Relaxed structures: ZrO2

Films of ZrO2 with (010) faces were cut to different thicknesses. Each has the bulk's composition, and bare surfaces. The in-plane lattice was held at the bulk's, and all atoms relaxed.

The (010) surface of ZrO2 (Pca21), 5.1 Å film, relaxed in PBE:
12
Lattice="5.128 0 0 0 5.3239 0 0 0 17.4349" pbc="T T F"
O 3.009 3.603 6.585
O 0.445 4.383 6.585
Zr 1.443 3.054 7.641
Zr 4.007 4.932 7.641
O 2.66 1.257 8.284
O 0.096 1.405 8.284
O 2.66 3.919 9.151
O 0.096 4.067 9.151
Zr 1.443 0.392 9.794
Zr 4.007 2.27 9.794
O 3.009 0.941 10.849
O 0.445 1.721 10.849

The (010) surface of ZrO2 (Pca21), 10.2 Å film, relaxed in PBE:
24
Lattice="5.128 0 0 0 5.3239 0 0 0 22.533" pbc="T T F"
O 2.951 3.61 6.564
O 0.387 4.375 6.564
Zr 1.392 3.02 7.618
Zr 3.956 4.966 7.618
O 0.114 1.323 8.432
O 2.678 1.339 8.432
O 0.018 4.004 9.061
O 2.582 3.982 9.061
Zr 1.353 0.257 9.895
Zr 3.917 2.405 9.895
O 3.27 0.672 10.867
O 0.706 1.99 10.867
O 3.27 3.334 11.666
O 0.706 4.652 11.666
Zr 1.353 2.919 12.638
Zr 3.917 5.067 12.638
O 0.018 1.342 13.472
O 2.582 1.32 13.472
O 0.114 3.985 14.101
O 2.678 4.001 14.101
Zr 1.392 0.358 14.915
Zr 3.956 2.304 14.915
O 2.951 0.948 15.969
O 0.387 1.714 15.969

The (010) surface of ZrO2 (Pca21), 15.3 Å film, relaxed in PBE:
36
Lattice="5.128 0 0 0 5.3239 0 0 0 27.6311" pbc="T T F"
O 2.927 3.612 6.564
O 0.363 4.374 6.564
Zr 1.369 3.016 7.617
Zr 3.933 4.97 7.617
O 0.097 1.316 8.446
O 2.661 1.346 8.446
O 2.555 3.991 9.057
O 5.119 3.995 9.057
Zr 1.324 0.241 9.905
Zr 3.888 2.421 9.905
O 3.212 0.694 10.903
O 0.648 1.968 10.903
O 3.256 3.345 11.651
O 0.692 4.641 11.651
Zr 1.376 2.856 12.633
Zr 3.94 5.13 12.633
O 0.094 1.234 13.614
O 2.658 1.427 13.614
O 0.094 3.896 14.017
O 2.658 4.089 14.017
Zr 1.376 0.194 14.998
Zr 3.94 2.468 14.998
O 3.256 0.683 15.98
O 0.692 1.979 15.98
O 3.212 3.356 16.728
O 0.648 4.63 16.728
Zr 1.324 2.903 17.726
Zr 3.888 5.083 17.726
O 2.555 1.329 18.574
O 5.119 1.333 18.574
O 0.097 3.978 19.185
O 2.661 4.008 19.185
Zr 1.369 0.354 20.014
Zr 3.933 2.308 20.014
O 2.927 0.95 21.067
O 0.363 1.712 21.067
